Relaxed structures: TiCo2

Superlattices of TiCo2 and NbCo2 were built with (001) interfaces. Each has n planes of Ti and then n of Nb, and n was varied. Each stands free: its atoms and lattice relaxed, so the two kinds of layer share one in-plane lattice. The two pure crystals are given unstrained, in the same structure.

TiCo2 (Fd-3m), relaxed in r2SCAN (VASP):
{"group": "Fd-3m", "origin": 2, "cell": {"a": 6.578}, "sites": [["Co", "16d", 0, 0, 0.5], ["Ti", "8a", 0.125, 0.125, 0.125]]}

TiNbCo4 (F-43m), 1 + 1 superlattice, spin-polarized, relaxed in r2SCAN (VASP):
{"group": "F-43m", "cell": {"a": 6.717}, "sites": [["Co", "16e", 0.1249, 0.1249, 0.8751], ["Nb", "4c", 0.25, 0.25, 0.25], ["Ti", "4b", 0, 0, 0.5]]}

TiNbCo4 (F-43m), 1 + 1 superlattice, spin-polarized, relaxed in PBEsol (Quantum ESPRESSO):
{"group": "F-43m", "cell": {"a": 6.599}, "sites": [["Co", "16e", 0.1257, 0.1257, 0.1257], ["Nb", "4d", 0.25, 0.25, 0.75], ["Ti", "4b", 0, 0, 0.5]]}

TiNbCo4 (Pmma), 2 + 2 superlattice, spin-polarized, relaxed in r2SCAN (VASP) (doubtful):
{"group": "Pmma", "cell": {"a": 4.746, "b": 4.773, "c": 6.722}, "sites": [["Co", "2a", 0, 0, 0], ["Co", "2d", 0, 0.5, 0.5], ["Co", "4k", 0.25, 0.2526, 0.2456], ["Nb", "2e", 0.25, 0, 0.6212], ["Ti", "2f", 0.25, 0.5, 0.875]]}

TiNbCo4 (Pmma), 2 + 2 superlattice, spin-polarized, relaxed in PBEsol (Quantum ESPRESSO):
{"group": "Pmma", "cell": {"a": 4.668, "b": 4.666, "c": 6.603}, "sites": [["Co", "2a", 0, 0, 0], ["Co", "2d", 0, 0.5, 0.5], ["Co", "4k", 0.25, 0.2514, 0.2491], ["Nb", "2e", 0.25, 0, 0.6292], ["Ti", "2f", 0.25, 0.5, 0.8794]]}

NbCo2 (Fd-3m), relaxed in r2SCAN (VASP):
{"group": "Fd-3m", "origin": 2, "cell": {"a": 6.67}, "sites": [["Co", "16d", 0, 0, 0.5], ["Nb", "8a", 0.125, 0.125, 0.125]]}
